Relaxed structures: Hf2ZrS5Se

In Hf2ZrS5Se, one S atom in 20 (site 4 of 5) was replaced by Cl or As. All runs used one cell of 36 atoms, in which the atoms and the lattice relaxed.

Cl substituting for S (site 4 of 5) in Hf2ZrS5Se (P3m1), 1 in 20, spin-polarized, relaxed in PBE+D3(BJ) (VASP):
{"group": "P3m1", "cell": {"a": 7.238, "c": 17.455}, "sites": [["Cl", "1a", 0, 0, 0.091], ["Hf", "1c", "2/3", "1/3", 0.0057], ["Hf", "1c", "2/3", "1/3", 0.3355], ["Hf", "3d", 0.1668, 0.3335, 0.3353], ["Hf", "3d", 0.1718, 0.3436, 0.003], ["S", "1a", 0, 0, 0.4179], ["S", "1a", 0, 0, 0.7482], ["S", "1b", "1/3", "2/3", 0.2524], ["S", "1b", "1/3", "2/3", 0.5798], ["S", "3d", 0, 0.5, 0.4179], ["S", "3d", 0.0024, 0.5012, 0.0872], ["S", "3d", 0.3333, 0.1666, 0.5796], ["S", "3d", 0.3337, 0.1669, 0.2523], ["S", "3d", 0.5001, 0.0002, 0.7484], ["Se", "1b", "1/3", "2/3", 0.9077], ["Se", "3d", 0.3309, 0.1655, 0.9118], ["Zr", "1c", "2/3", "1/3", 0.6638], ["Zr", "3d", 0.1666, 0.3332, 0.6638]]}

As substituting for S (site 4 of 5) in Hf2ZrS5Se (P3m1), 1 in 20, spin-polarized, relaxed in PBE+D3(BJ) (VASP):
{"group": "P3m1", "cell": {"a": 7.241, "c": 17.43}, "sites": [["As", "1a", 0, 0, 0.0994], ["Hf", "1c", "2/3", "1/3", 0.0063], ["Hf", "1c", "2/3", "1/3", 0.3336], ["Hf", "3d", 0.1663, 0.3327, 0.0058], ["Hf", "3d", 0.1668, 0.3336, 0.3351], ["S", "1a", 0, 0, 0.4178], ["S", "1a", 0, 0, 0.7475], ["S", "1b", "1/3", "2/3", 0.252], ["S", "1b", "1/3", "2/3", 0.579], ["S", "3d", 0.3317, 0.1658, 0.2517], ["S", "3d", 0.3333, 0.1666, 0.579], ["S", "3d", 0.5001, 0.0001, 0.7474], ["S", "3d", 0.5004, 0.0009, 0.0873], ["S", "3d", 0.5006, 0.0012, 0.4174], ["Se", "1b", "1/3", "2/3", 0.91], ["Se", "3d", 0.3343, 0.1671, 0.9102], ["Zr", "1c", "2/3", "1/3", 0.6632], ["Zr", "3d", 0.1666, 0.3333, 0.6632]]}
